Relaxed structures: Kr

In pure Kr at 8 GPa, every Kr atom was replaced by Ne, Ar or Xe. Each began in the structure of Kr, and the atoms and the lattice relaxed at 8 GPa within its symmetry.

Ne (P63/mmc), at 8 GPa, relaxed in HSE06+D3 (VASP):
{"group": "P6_3/mmc", "cell": {"a": 2.557, "c": 4.183}, "sites": [["Ne", "2c", "1/3", "2/3", 0.25]]}

Ne (P63/mmc), at 8 GPa, relaxed in rVV10 (our DFT code):
{"group": "P6_3/mmc", "cell": {"a": 2.543, "c": 4.151}, "sites": [["Ne", "2c", "1/3", "2/3", 0.25]]}

Ne (P63/mmc), at 8 GPa, relaxed in r2SCAN+D3(BJ) (our DFT code):
{"group": "P6_3/mmc", "cell": {"a": 2.52, "c": 4.114}, "sites": [["Ne", "2c", "1/3", "2/3", 0.25]]}

Ne (P63/mmc), at 8 GPa, relaxed in LDA (VASP):
{"group": "P6_3/mmc", "cell": {"a": 2.452, "c": 4.003}, "sites": [["Ne", "2c", "1/3", "2/3", 0.25]]}

Ar (P63/mmc), at 8 GPa, relaxed in HSE06+D3 (VASP):
{"group": "P6_3/mmc", "cell": {"a": 3.222, "c": 5.262}, "sites": [["Ar", "2c", "1/3", "2/3", 0.25]]}

Ar (P63/mmc), at 8 GPa, relaxed in rVV10 (our DFT code):
{"group": "P6_3/mmc", "cell": {"a": 3.185, "c": 5.202}, "sites": [["Ar", "2c", "1/3", "2/3", 0.25]]}

Ar (P63/mmc), at 8 GPa, relaxed in r2SCAN+D3(BJ) (our DFT code):
{"group": "P6_3/mmc", "cell": {"a": 3.19, "c": 5.21}, "sites": [["Ar", "2c", "1/3", "2/3", 0.25]]}

Ar (P63/mmc), at 8 GPa, relaxed in LDA (VASP):
{"group": "P6_3/mmc", "cell": {"a": 3.108, "c": 5.077}, "sites": [["Ar", "2c", "1/3", "2/3", 0.25]]}

Xe (P63/mmc), at 8 GPa, relaxed in LDA (VASP):
{"group": "P6_3/mmc", "cell": {"a": 3.646, "c": 5.961}, "sites": [["Xe", "2c", "1/3", "2/3", 0.25]]}
